Relaxed structures: SrPdIn3Ga

A uniaxial stress strained SrPdIn3Ga along [010]. Positive strain is tensile. Indices refer to the conventional cell of the ordered crystal (Cm). The atoms and the rest of the lattice relaxed, so that the only stress is the imposed one.

SrPdIn3Ga (Cm), relaxed in HSE06:
{"group": "Cm", "cell": {"a": 16.952, "b": 4.555, "c": 7.331, "beta": 90.48}, "sites": [["Ga", "2a", 0.1919, 0, 0.5507], ["Ga", "2a", 0.4262, 0, 0.2524], ["In", "2a", 0.0017, 0, 0.492], ["In", "2a", 0.068, 0.5, 0.7524], ["In", "2a", 0.1834, 0, 0.9426], ["In", "2a", 0.3128, 0.5, 0.0454], ["In", "2a", 0.3206, 0.5, 0.4454], ["In", "2a", 0.4965, 0.5, 0.0189], ["Pd", "2a", 0.2229, 0.5, 0.7323], ["Pd", "2a", 0.2769, 0, 0.2551], ["Sr", "2a", 0.1231, 0.5, 0.2645], ["Sr", "2a", 0.376, 0, 0.7485]]}

SrPdIn3Ga (Cm), -0.5% uniaxial strain along [010], relaxed in r2SCAN:
{"group": "Cm", "cell": {"a": 16.952, "b": 4.521, "c": 7.327, "beta": 90.49}, "sites": [["Ga", "2a", 0.1928, 0, 0.5503], ["Ga", "2a", 0.4264, 0, 0.2522], ["In", "2a", 0.0014, 0, 0.4905], ["In", "2a", 0.0676, 0.5, 0.753], ["In", "2a", 0.1831, 0, 0.9427], ["In", "2a", 0.3125, 0.5, 0.0445], ["In", "2a", 0.3208, 0.5, 0.4454], ["In", "2a", 0.4962, 0.5, 0.0213], ["Pd", "2a", 0.2226, 0.5, 0.7312], ["Pd", "2a", 0.2772, 0, 0.2544], ["Sr", "2a", 0.1226, 0.5, 0.2657], ["Sr", "2a", 0.3768, 0, 0.7487]]}

SrPdIn3Ga (Cm), -0.5% uniaxial strain along [010], relaxed in PBEsol:
{"group": "Cm", "cell": {"a": 16.801, "b": 4.489, "c": 7.234, "beta": 90.54}, "sites": [["Ga", "2a", 0.1915, 0, 0.5491], ["Ga", "2a", 0.4273, 0, 0.2528], ["In", "2a", 0.0024, 0, 0.4918], ["In", "2a", 0.0666, 0.5, 0.7533], ["In", "2a", 0.1823, 0, 0.9437], ["In", "2a", 0.3132, 0.5, 0.0438], ["In", "2a", 0.3219, 0.5, 0.4464], ["In", "2a", 0.4964, 0.5, 0.0197], ["Pd", "2a", 0.2224, 0.5, 0.7311], ["Pd", "2a", 0.277, 0, 0.2546], ["Sr", "2a", 0.1229, 0.5, 0.2648], ["Sr", "2a", 0.376, 0, 0.7489]]}

SrPdIn3Ga (Cm), -0.5% uniaxial strain along [010], relaxed in HSE06:
{"group": "Cm", "cell": {"a": 16.957, "b": 4.532, "c": 7.35, "beta": 90.47}, "sites": [["Ga", "2a", 0.1921, 0, 0.551], ["Ga", "2a", 0.426, 0, 0.2522], ["In", "2a", 0.0015, 0, 0.4917], ["In", "2a", 0.0682, 0.5, 0.752], ["In", "2a", 0.1834, 0, 0.9427], ["In", "2a", 0.3128, 0.5, 0.0455], ["In", "2a", 0.3206, 0.5, 0.4454], ["In", "2a", 0.4965, 0.5, 0.019], ["Pd", "2a", 0.2232, 0.5, 0.7323], ["Pd", "2a", 0.2766, 0, 0.255], ["Sr", "2a", 0.123, 0.5, 0.2647], ["Sr", "2a", 0.3762, 0, 0.7485]]}

SrPdIn3Ga (Cm), -1% uniaxial strain along [010], relaxed in r2SCAN:
{"group": "Cm", "cell": {"a": 16.958, "b": 4.499, "c": 7.348, "beta": 90.47}, "sites": [["Ga", "2a", 0.1929, 0, 0.5506], ["Ga", "2a", 0.4262, 0, 0.252], ["In", "2a", 0.0013, 0, 0.4902], ["In", "2a", 0.0678, 0.5, 0.7526], ["In", "2a", 0.183, 0, 0.9428], ["In", "2a", 0.3125, 0.5, 0.0447], ["In", "2a", 0.3208, 0.5, 0.4454], ["In", "2a", 0.4962, 0.5, 0.0214], ["Pd", "2a", 0.2229, 0.5, 0.7313], ["Pd", "2a", 0.2768, 0, 0.2543], ["Sr", "2a", 0.1225, 0.5, 0.2659], ["Sr", "2a", 0.377, 0, 0.7488]]}

SrPdIn3Ga (Cm), -1% uniaxial strain along [010], relaxed in PBEsol:
{"group": "Cm", "cell": {"a": 16.808, "b": 4.467, "c": 7.256, "beta": 90.52}, "sites": [["Ga", "2a", 0.1917, 0, 0.5494], ["Ga", "2a", 0.4271, 0, 0.2526], ["In", "2a", 0.0022, 0, 0.4915], ["In", "2a", 0.0669, 0.5, 0.753], ["In", "2a", 0.1823, 0, 0.9439], ["In", "2a", 0.3132, 0.5, 0.0439], ["In", "2a", 0.3218, 0.5, 0.4463], ["In", "2a", 0.4964, 0.5, 0.0198], ["Pd", "2a", 0.2227, 0.5, 0.7312], ["Pd", "2a", 0.2766, 0, 0.2545], ["Sr", "2a", 0.1228, 0.5, 0.265], ["Sr", "2a", 0.3763, 0, 0.7489]]}

SrPdIn3Ga (Cm), -1% uniaxial strain along [010], relaxed in HSE06:
{"group": "Cm", "cell": {"a": 16.961, "b": 4.509, "c": 7.372, "beta": 90.44}, "sites": [["Ga", "2a", 0.1922, 0, 0.5513], ["Ga", "2a", 0.4258, 0, 0.2521], ["In", "2a", 0.0014, 0, 0.4915], ["In", "2a", 0.0684, 0.5, 0.7516], ["In", "2a", 0.1833, 0, 0.9428], ["In", "2a", 0.3128, 0.5, 0.0457], ["In", "2a", 0.3205, 0.5, 0.4453], ["In", "2a", 0.4966, 0.5, 0.019], ["Pd", "2a", 0.2235, 0.5, 0.7324], ["Pd", "2a", 0.2762, 0, 0.2549], ["Sr", "2a", 0.1229, 0.5, 0.2649], ["Sr", "2a", 0.3765, 0, 0.7485]]}

SrPdIn3Ga (Cm), -1.5% uniaxial strain along [010], relaxed in r2SCAN:
{"group": "Cm", "cell": {"a": 16.964, "b": 4.476, "c": 7.372, "beta": 90.45}, "sites": [["Ga", "2a", 0.193, 0, 0.5509], ["Ga", "2a", 0.426, 0, 0.2517], ["In", "2a", 0.0011, 0, 0.4899], ["In", "2a", 0.0681, 0.5, 0.7521], ["In", "2a", 0.183, 0, 0.943], ["In", "2a", 0.3126, 0.5, 0.0449], ["In", "2a", 0.3207, 0.5, 0.4455], ["In", "2a", 0.4963, 0.5, 0.0214], ["Pd", "2a", 0.2232, 0.5, 0.7315], ["Pd", "2a", 0.2765, 0, 0.2542], ["Sr", "2a", 0.1224, 0.5, 0.2661], ["Sr", "2a", 0.3772, 0, 0.7488]]}

SrPdIn3Ga (Cm), -1.5% uniaxial strain along [010], relaxed in PBEsol:
{"group": "Cm", "cell": {"a": 16.811, "b": 4.444, "c": 7.282, "beta": 90.5}, "sites": [["Ga", "2a", 0.1918, 0, 0.5496], ["Ga", "2a", 0.4268, 0, 0.2523], ["In", "2a", 0.0021, 0, 0.4912], ["In", "2a", 0.0671, 0.5, 0.7525], ["In", "2a", 0.1823, 0, 0.944], ["In", "2a", 0.3133, 0.5, 0.0442], ["In", "2a", 0.3217, 0.5, 0.4463], ["In", "2a", 0.4965, 0.5, 0.0198], ["Pd", "2a", 0.223, 0.5, 0.7314], ["Pd", "2a", 0.2762, 0, 0.2544], ["Sr", "2a", 0.1227, 0.5, 0.2652], ["Sr", "2a", 0.3765, 0, 0.7489]]}

SrPdIn3Ga (Cm), -1.5% uniaxial strain along [010], relaxed in HSE06:
{"group": "Cm", "cell": {"a": 16.966, "b": 4.487, "c": 7.398, "beta": 90.42}, "sites": [["Ga", "2a", 0.1923, 0, 0.5516], ["Ga", "2a", 0.4256, 0, 0.2518], ["In", "2a", 0.0012, 0, 0.4912], ["In", "2a", 0.0686, 0.5, 0.7511], ["In", "2a", 0.1833, 0, 0.943], ["In", "2a", 0.3128, 0.5, 0.0459], ["In", "2a", 0.3204, 0.5, 0.4454], ["In", "2a", 0.4966, 0.5, 0.019], ["Pd", "2a", 0.2238, 0.5, 0.7326], ["Pd", "2a", 0.2759, 0, 0.2548], ["Sr", "2a", 0.1228, 0.5, 0.2651], ["Sr", "2a", 0.3767, 0, 0.7485]]}

SrPdIn3Ga (Cm), -1.5% uniaxial strain along [010], other dimensions held, relaxed in r2SCAN:
{"group": "Cm", "cell": {"a": 16.948, "b": 4.476, "c": 7.306, "beta": 90.51}, "sites": [["Ga", "2a", 0.1926, 0, 0.5504], ["Ga", "2a", 0.4262, 0, 0.2519], ["In", "2a", 0.0012, 0, 0.4902], ["In", "2a", 0.0678, 0.5, 0.7525], ["In", "2a", 0.1827, 0, 0.9432], ["In", "2a", 0.3129, 0.5, 0.0444], ["In", "2a", 0.3212, 0.5, 0.446], ["In", "2a", 0.4962, 0.5, 0.0211], ["Pd", "2a", 0.2228, 0.5, 0.7312], ["Pd", "2a", 0.2767, 0, 0.2544], ["Sr", "2a", 0.1223, 0.5, 0.2656], ["Sr", "2a", 0.3773, 0, 0.7491]]}

SrPdIn3Ga (Cm), -1.5% uniaxial strain along [010], other dimensions held, relaxed in PBEsol:
{"group": "Cm", "cell": {"a": 16.795, "b": 4.444, "c": 7.214, "beta": 90.56}, "sites": [["Ga", "2a", 0.1913, 0, 0.5491], ["Ga", "2a", 0.4271, 0, 0.2525], ["In", "2a", 0.0022, 0, 0.4915], ["In", "2a", 0.0668, 0.5, 0.753], ["In", "2a", 0.182, 0, 0.9442], ["In", "2a", 0.3136, 0.5, 0.0436], ["In", "2a", 0.3223, 0.5, 0.447], ["In", "2a", 0.4964, 0.5, 0.0195], ["Pd", "2a", 0.2225, 0.5, 0.7311], ["Pd", "2a", 0.2766, 0, 0.2546], ["Sr", "2a", 0.1226, 0.5, 0.2647], ["Sr", "2a", 0.3766, 0, 0.7493]]}

SrPdIn3Ga (Cm), -1.5% uniaxial strain along [010], other dimensions held, relaxed in HSE06:
{"group": "Cm", "cell": {"a": 16.954, "b": 4.487, "c": 7.331, "beta": 90.48}, "sites": [["Ga", "2a", 0.192, 0, 0.5511], ["Ga", "2a", 0.4258, 0, 0.2518], ["In", "2a", 0.0013, 0, 0.4914], ["In", "2a", 0.0683, 0.5, 0.7516], ["In", "2a", 0.1831, 0, 0.9432], ["In", "2a", 0.3131, 0.5, 0.0453], ["In", "2a", 0.3209, 0.5, 0.4459], ["In", "2a", 0.4965, 0.5, 0.0189], ["Pd", "2a", 0.2234, 0.5, 0.7323], ["Pd", "2a", 0.2761, 0, 0.255], ["Sr", "2a", 0.1227, 0.5, 0.2647], ["Sr", "2a", 0.3768, 0, 0.7488]]}
